Hg3Se2Te (Imm2)

Hg3Se2Te was modelled from Cd3Se2Te (Imm2; itself made from CdSe by substitution) by replacing Cd by Hg.

We optimised the atoms and lattice with plane-wave PBE in GPAW, keeping the symmetry. For comparison we relaxed it with the machine-learned potential SevenNet-l3i5 and PBEsol (VASP).

Computing times, on virtual CPUs of a shared server
Method | k-points | One run
PBE (GPAW) | 6×6×6 | 3.8 min on 4 CPUs
PBEsol (VASP) | 6×6×6 | not given
SevenNet-l3i5 | n/a | under 1 s on 1 CPU
One run is the wall time to compute the 6-atom cell from scratch, at fixed geometry with those k-points, plus any analysis of its bands, orbitals and charges, which differs between methods.

Property | PBE | SevenNet-l3i5 | PBEsol
Formation energy (eV/atom) | −0.226 | −0.191 | −0.176
Volume per atom (Å³) | 32.70 | 32.86 | 30.79
Bulk modulus (GPa) | n/a | 40 | n/a
Highest TO phonon at Γ (cm⁻¹) | n/a | 158 | n/a

It has no band gap in PBE. In VASP, PBE gives a formation energy of −0.185 eV/atom. The force field Stillinger-Weber disagrees on the highest TO phonon at Γ, giving 211 cm⁻¹.

At 0 K, local-orbital LDA in the program CP2K finds no imaginary vibration at the zone centre.

The crystal is orthorhombic (Imm2). Its primitive cell in extended XYZ format, in Å:
6
Lattice="-4.5291 0 0 0 0 -6.3823 2.2645 -6.7884 -3.1912" pbc="T T T"
Se -2.265 -4.505 -4.789
Se 0 -2.284 -1.598
Hg 0 -4.444 -6.326
Hg -2.265 -2.344 -3.135
Hg 0 0 -0.118
Te -2.265 0 -4.776